Relaxed structures: Cs2AuBiBr6

Hydrostatic pressure was applied to Cs2AuBiBr6. The atoms and the lattice relaxed at each pressure.

Cs2AuBiBr6 (P4/mmm), at 1 GPa, relaxed in PBEsol (GPAW):
{"group": "P4/mmm", "cell": {"a": 5.538, "c": 11.255}, "sites": [["Au", "1c", 0.5, 0.5, 0], ["Bi", "1d", 0.5, 0.5, 0.5], ["Br", "2e", 0, 0.5, 0.5], ["Br", "2f", 0, 0.5, 0], ["Br", "2h", 0.5, 0.5, 0.249], ["Cs", "2g", 0, 0, 0.2143]]}

Cs2AuBiBr6 (P4/mmm), at 2 GPa, relaxed in PBEsol (GPAW):
{"group": "P4/mmm", "cell": {"a": 5.493, "c": 11.104}, "sites": [["Au", "1c", 0.5, 0.5, 0], ["Bi", "1d", 0.5, 0.5, 0.5], ["Br", "2e", 0, 0.5, 0.5], ["Br", "2f", 0, 0.5, 0], ["Br", "2h", 0.5, 0.5, 0.2474], ["Cs", "2g", 0, 0, 0.2172]]}

Cs2AuBiBr6 (P4/mmm), at 3 GPa, relaxed in PBEsol (GPAW):
{"group": "P4/mmm", "cell": {"a": 5.455, "c": 10.974}, "sites": [["Au", "1c", 0.5, 0.5, 0], ["Bi", "1d", 0.5, 0.5, 0.5], ["Br", "2e", 0, 0.5, 0.5], ["Br", "2f", 0, 0.5, 0], ["Br", "2h", 0.5, 0.5, 0.2463], ["Cs", "2g", 0, 0, 0.2196]]}

Cs2AuBiBr6 (P4/mmm), at 4 GPa, relaxed in PBEsol (GPAW):
{"group": "P4/mmm", "cell": {"a": 5.421, "c": 10.861}, "sites": [["Au", "1c", 0.5, 0.5, 0], ["Bi", "1d", 0.5, 0.5, 0.5], ["Br", "2e", 0, 0.5, 0.5], ["Br", "2f", 0, 0.5, 0], ["Br", "2h", 0.5, 0.5, 0.2453], ["Cs", "2g", 0, 0, 0.2217]]}
